Al2CaS4 (Fd-3m)

This crystal was built from Lu2CdS4 (Fd-3m) by replacing Cd by Ca, then replacing Lu by Al.

How was it computed?
PBE: plane-wave DFT (VASP), gave the structure
PET-OMAD-S+D3(BJ): machine-learned potential, relaxed for itself

Computing times, on virtual CPUs of a shared server
Method | k-points | One run
PBE (VASP) | 4×4×4 | 92 s on 1 CPU
PET-OMAD-S+D3(BJ) | n/a | under 1 s on 1 CPU
One run is the wall time to compute the 14-atom cell from scratch, at fixed geometry with those k-points, plus any analysis of its bands, orbitals and charges, which differs between methods.

The formation energy's elemental references include the S8 molecule.

Where are the atoms?
The crystal is cubic (Fd-3m). Its primitive cell in extended XYZ format, in Å:
14
Lattice="0 5.302 5.302 5.302 0 5.302 5.302 5.302 0" pbc="T T T"
S 9.092 9.092 9.092
S 4.163 6.441 6.441
S 6.441 6.441 4.163
S 6.441 4.163 6.441
S 6.814 6.814 9.092
S 6.814 9.092 6.814
S 4.163 4.163 4.163
S 9.092 6.814 6.814
Ca 0 0 0
Ca 2.651 2.651 2.651
Al 6.627 3.976 3.976
Al 6.627 6.627 6.627
Al 3.976 6.627 3.976
Al 3.976 3.976 6.627

Ca has 4 S at 2.62 Å; Al has 6 S at 2.48 Å.

What does the calculation predict?
Band gap (eV): PBE gives 2.49
Formation energy (eV/atom): PBE gives −1.247, PET-OMAD-S+D3(BJ) gives −1.419
Volume per atom (Å³): PBE gives 21.29, PET-OMAD-S+D3(BJ) gives 20.12
Harmonic-mean electron mass (m_e): PBE gives 0.525
Harmonic-mean hole mass (m_e): PBE gives 1.82

In PBE the gap is indirect; the valence edge is mainly S p; the conduction edge is mainly Al s and S p.

What is known of its stability?
At 0 K, PET-OMAD-S+D3(BJ) finds it unstable against strain.